Relaxed structures: Cd3Hg2ZnTe6

One point defect at a time was put into Cd3Hg2ZnTe6: Zn-on-Cd antisite (site 2 of 3); Te vacancy (site 1 of 6); F interstitial. The perfect cell has 36 atoms. Its lattice was held, and the atoms relaxed.

Cd3Hg2ZnTe6 (P1), relaxed in PBEsol:
36
Lattice="-2.0903 4.5395 8.8571 9.8941 -2.2699 -0.0081 2.09 9.0789 -8.8571" pbc="T T T"
Cd 2.1 9.079 -8.812
Te 9.861 6.809 -7.007
Zn 4.686 6.809 -5.91
Te 6.072 9.079 -5.565
Cd 1.114 9.08 -4.456
Te 2.726 6.81 -4.139
Hg 7.299 4.539 -3.023
Hg 7.299 9.078 -3.023
Te 8.916 2.269 -2.598
Te 8.916 6.809 -2.598
Cd 3.636 2.27 -1.478
Cd 3.636 6.809 -1.478
Cd 3.636 11.349 -1.478
Te 5.219 4.54 -1.127
Te 5.219 9.079 -1.127
Cd 0.01 4.539 0.045
Cd 0.01 9.079 0.045
Te 1.615 2.269 0.485
Te 1.615 6.809 0.485
Te 1.615 11.348 0.485
Hg 6.152 0 1.517
Hg 6.152 4.539 1.517
Hg 6.152 9.078 1.517
Te 7.771 2.269 1.85
Te 7.771 6.809 1.85
Zn 2.596 2.27 2.948
Zn 2.596 6.81 2.948
Te 3.981 4.54 3.293
Te 3.981 9.079 3.293
Cd -0.976 4.54 4.401
Cd -0.977 9.08 4.401
Te 0.636 2.27 4.718
Te 0.636 6.81 4.718
Hg 5.209 4.539 5.834
Te 6.826 2.269 6.259
Te 3.129 4.54 7.73

A neutral Zn-on-Cd antisite (site 2 of 3) in Cd3Hg2ZnTe6 (P1), 36-atom cell, relaxed in PBEsol:
36
Lattice="-2.0903 4.5395 8.8571 9.8941 -2.2699 -0.0081 2.09 9.0789 -8.8571" pbc="T T T"
Cd 2.142 9.054 -8.82
Te 9.903 6.807 -6.999
Zn 4.695 6.81 -5.957
Te 6.079 9.075 -5.57
Cd 1.127 9.108 -4.422
Te 2.727 6.809 -4.172
Hg 7.288 4.536 -3.017
Hg 7.259 9.097 -3.001
Te 8.893 2.254 -2.594
Te 8.889 6.823 -2.598
Cd 3.625 2.242 -1.462
Cd 3.644 6.837 -1.5
Zn 3.661 11.348 -1.477
Te 5.202 4.536 -1.122
Te 5.137 9.19 -1.14
Cd 0.006 4.538 0.047
Cd 0.046 9.105 0.025
Te 1.732 11.347 0.376
Te 1.612 2.271 0.525
Te 1.617 6.81 0.474
Hg 6.15 -0.031 1.481
Hg 6.177 4.54 1.516
Hg 6.145 9.107 1.49
Te 7.78 6.834 1.818
Te 7.77 2.245 1.861
Zn 2.591 6.81 2.945
Zn 2.593 2.269 2.999
Te 3.989 4.544 3.29
Te 3.984 9.079 3.286
Cd -0.962 4.509 4.422
Cd -1 9.081 4.392
Te 0.624 6.81 4.72
Te 0.688 2.27 4.862
Hg 5.166 4.523 5.858
Te 6.821 2.271 6.266
Te 3.042 4.432 7.717

A neutral Te vacancy (site 1 of 6) in Cd3Hg2ZnTe6 (P1), 36-atom cell, relaxed in PBEsol:
35
Lattice="-2.0903 4.5395 8.8571 9.8941 -2.2699 -0.0081 2.09 9.0789 -8.8571" pbc="T T T"
Te 9.807 6.966 -7.063
Zn 4.785 6.866 -5.881
Te 6.287 9.084 -5.907
Cd 1.106 9.073 -4.514
Cd 1.097 4.564 -4.394
Te 2.776 6.828 -4.129
Hg 7.446 9.119 -3.332
Hg 7.378 4.474 -3.001
Te 8.938 6.808 -2.605
Te 8.868 2.153 -2.539
Cd 3.391 2.711 -1.481
Cd 3.742 6.813 -1.455
Cd 3.43 10.891 -1.536
Te 5.422 9.051 -1.202
Te 5.347 4.556 -0.961
Cd 9.852 11.3 -0.001
Cd 9.869 2.347 0.085
Cd 0.021 9.044 0.066
Hg 6.084 0.012 0.391
Te 1.573 2.268 0.55
Te 1.696 6.807 0.521
Te 1.629 11.348 0.51
Hg 6.244 9.153 1.541
Te 7.697 2.119 1.839
Hg 6.192 4.465 1.837
Te 7.781 6.804 1.89
Zn 2.721 2.243 2.975
Zn 2.671 6.786 3.003
Te 4.034 9.085 3.312
Te 4 4.533 3.624
Cd 8.826 2.264 4.405
Te 0.652 2.288 4.685
Te 0.63 6.786 4.729
Te 6.728 2.381 6.255
Hg 4.674 4.555 6.551

A neutral F interstitial in Cd3Hg2ZnTe6 (P1), 36-atom cell, relaxed in PBEsol:
37
Lattice="-2.0903 4.5395 8.8571 9.8941 -2.2699 -0.0081 2.09 9.0789 -8.8571" pbc="T T T"
Te 9.971 6.716 -7.118
Zn 4.661 6.719 -5.884
Te 6.073 8.988 -5.628
Cd 10.93 6.704 -4.505
Te 2.696 6.743 -4.118
Hg 7.215 4.473 -2.965
Hg 7.102 8.983 -3.002
Te 8.899 2.227 -2.597
Te 8.834 6.764 -2.624
Cd 3.425 1.945 -1.532
Cd 3.643 6.716 -1.462
Cd 3.443 11.582 -1.498
Te 5.094 4.348 -1.15
Te 5.038 9.118 -1.145
Te 5.335 -0.032 -1.045
Cd 9.814 6.723 0.02
Cd 9.788 2.24 0.083
Te 1.57 6.751 0.446
Te 1.557 2.293 0.532
Te 1.55 11.211 0.55
Hg 6.106 4.404 1.447
Hg 6.134 9.099 1.42
Hg 6.297 -0.073 1.605
Te 7.658 6.745 1.804
Te 7.791 2.247 2.026
Zn 2.597 2.194 2.945
Zn 2.589 6.789 2.889
Te 3.944 4.498 3.265
Te 4.01 9.025 3.281
Cd 8.856 6.783 4.329
Te 0.625 6.83 4.629
Te 0.627 2.113 4.672
Cd -0.877 4.468 4.699
Hg 5.174 4.519 5.788
Te 6.653 2.174 6.192
F -0.035 4.487 7.009
Cd -1.887 4.484 8.656
